Relaxed structures: Ge4OS3

The amount of In in Ge4OS3 was varied, by putting it in place of one Ge atom (site 2 of 4) in cells of 32, 16 and 8 atoms. In each cell the atoms and the lattice relaxed.

In substituting for Ge (site 2 of 4) in Ge4OS3 (Pm), 6.25% In, relaxed in rev-vdW-DF2 (VASP):
32
Lattice="-4.4864 7.1463 0.0741 -4.4864 -7.1463 0.0741 4.2969 0 9.917" pbc="T T T"
In -6.152 0 0.947
Ge -6.235 -3.578 1.21
Ge -1.874 0 1.197
Ge -6.235 3.578 1.21
S -4.688 -5.393 1.531
S -4.507 -1.907 1.475
S -4.507 1.907 1.475
S -4.688 5.393 1.531
S -2.295 -3.588 3.519
S -6.794 0 3.524
S -2.295 3.588 3.519
S -2.371 0 3.566
Ge -3.876 -5.385 3.946
Ge -3.964 -1.822 3.901
Ge -3.964 1.822 3.901
Ge -3.876 5.385 3.946
Ge -4.989 0 6.43
Ge -0.712 0 6.396
Ge -0.565 -3.406 6.461
Ge -0.565 3.406 6.461
S -2.048 -5.336 6.681
S -2.355 -1.755 6.691
S -2.355 1.755 6.691
S -2.048 5.336 6.681
O 0.133 0 8.146
O 0.028 -3.132 8.225
O 0.028 3.132 8.225
O -4.417 0 8.385
Ge 1.137 -1.717 8.756
Ge 1.137 1.717 8.756
Ge -3.424 -1.587 8.98
Ge -3.424 1.587 8.98

In substituting for Ge (site 2 of 4) in Ge4OS3 (Pm), 12.5% In, relaxed in rev-vdW-DF2 (VASP):
16
Lattice="-4.6177 3.6034 0.0954 4.6527 3.6505 -0.0832 0.225 -3.643 -9.7026" pbc="T T T"
In -1.54 -0.019 -8.861
Ge 3.06 0.051 -8.707
S 0.079 1.914 -8.399
S 0.098 -1.927 -8.315
S 2.418 0.001 -6.381
S -2.208 -0.037 -6.284
Ge 0.844 1.848 -5.986
Ge -3.781 1.757 -5.817
Ge -0.48 0.049 -3.5
Ge -0.408 3.453 -3.379
S -2.196 1.774 -3.192
S 2.788 1.79 -3.092
O 0.368 0.209 -1.708
O 0.193 3.163 -1.622
Ge 1.312 1.823 -1.06
Ge 1.315 5.839 -1.039

In substituting for Ge (site 2 of 4) in Ge4OS3 (Pm), 25% In, relaxed in rev-vdW-DF2 (VASP):
8
Lattice="0 -3.5222 0 -4.922 0 0.0817 0.2552 0 -9.3923" pbc="T T T"
In -1.689 0 -8.599
S 0.143 -1.761 -8.187
S -2.367 0 -6.063
Ge -3.966 -1.761 -5.709
Ge -0.536 0 -3.332
S -2.115 -1.761 -2.939
O -4.53 0 -1.551
Ge -3.606 -1.761 -0.862
